Relaxed structures: NbMoS2Se2

Sheets with different numbers of (100) layers were taken from layered NbMoS2Se2, stacked as in the bulk. Indices refer to the conventional cell of the ordered crystal (C2/m). Each sheet stands free in vacuum, and its atoms and in-plane lattice relaxed.

NbMoS2Se2 (C2/m), relaxed in rVV10:
{"group": "C2/m", "cell": {"a": 25.726, "b": 3.375, "c": 5.825, "beta": 99.84}, "sites": [["Mo", "4i", 0.1252, 0, 0.4686], ["Nb", "4i", 0.1249, 0.5, 0.9596], ["S", "4i", 0.0663, 0.5, 0.2578], ["S", "4i", 0.1852, 0, 0.8409], ["Se", "4i", 0.0554, 0, 0.7415], ["Se", "4i", 0.1927, 0.5, 0.3546]]}

A sheet of NbMoS2Se2 (C2/m), 1 layer, relaxed in r2SCAN+D3(BJ):
6
Lattice="5.7626 0 0 0 3.3354 0 0 0 16.4797" pbc="T T F"
Se 4.025 0 6.536
S 1.2 1.668 6.798
Mo 2.153 0 8.272
Nb 4.984 1.668 8.258
S 4.036 0 9.759
Se 1.204 1.668 9.952

A sheet of NbMoS2Se2 (C2/m), 1 layer, relaxed in rVV10:
6
Lattice="5.8311 0 0 0 3.376 0 0 0 16.4797" pbc="T T F"
Se 4.074 0 6.503
S 1.213 1.688 6.776
Mo 2.174 0 8.272
Nb 5.049 1.688 8.258
S 4.085 0 9.776
Se 1.217 1.688 9.99

A sheet of NbMoS2Se2 (C2/m), 2 layers, relaxed in r2SCAN+D3(BJ):
12
Lattice="5.7558 0 0 0 3.3311 0 0 0 22.8611" pbc="T T F"
Se 4.04 0 6.558
S 1.219 1.666 6.819
Mo 2.174 0 8.3
Nb 4.997 1.666 8.285
S 4.053 0 9.788
Se 1.223 1.666 9.968
Se 2.356 0 12.893
S 5.281 1.666 13.073
Nb 4.337 0 14.576
Mo 1.405 1.666 14.562
S 2.36 0 16.042
Se 5.294 1.666 16.303

A sheet of NbMoS2Se2 (C2/m), 2 layers, relaxed in rVV10:
12
Lattice="5.8276 0 0 0 3.3748 0 0 0 22.8611" pbc="T T F"
Se 4.081 0 6.494
S 1.221 1.687 6.768
Mo 2.186 0 8.269
Nb 5.052 1.687 8.254
S 4.094 0 9.776
Se 1.225 1.687 9.976
Se 2.398 0 12.885
S 5.357 1.687 13.085
Nb 4.399 0 14.607
Mo 1.437 1.687 14.592
S 2.402 0 16.093
Se 5.371 1.687 16.367
